Relaxed structures: Pb2ZrSnO6

In Pb2ZrSnO6, every Zr atom was replaced by Ti or Hf. Each began in the structure of Pb2ZrSnO6, and the atoms and the lattice relaxed within its symmetry.

Pb2TiSnO6 (Pmm2), unstable to distortion according to a learned potential, relaxed in PBEsol (VASP):
{"group": "Pmm2", "cell": {"a": 4.008, "b": 5.65, "c": 5.743}, "sites": [["O", "1a", 0, 0, 0.5371], ["O", "1b", 0, 0.5, 0.0607], ["O", "2h", 0.5, 0.2353, 0.78], ["O", "2h", 0.5, 0.2535, 0.2955], ["Pb", "1a", 0, 0, 0.955], ["Pb", "1b", 0, 0.5, 0.4888], ["Sn", "1d", 0.5, 0.5, 0.0177], ["Ti", "1c", 0.5, 0, 0.5037]]}

Pb2TiSnO6 (Pmm2), held on the lattice of Pb2ZrSnO6, relaxed in PBEsol (VASP):
{"group": "Pmm2", "cell": {"a": 4.126, "b": 5.797, "c": 5.902}, "sites": [["O", "1a", 0, 0, 0.5377], ["O", "1b", 0, 0.5, 0.0696], ["O", "2h", 0.5, 0.2349, 0.7875], ["O", "2h", 0.5, 0.2534, 0.3027], ["Pb", "1a", 0, 0, 0.936], ["Pb", "1b", 0, 0.5, 0.4757], ["Sn", "1d", 0.5, 0.5, 0.0167], ["Ti", "1c", 0.5, 0, 0.498]]}
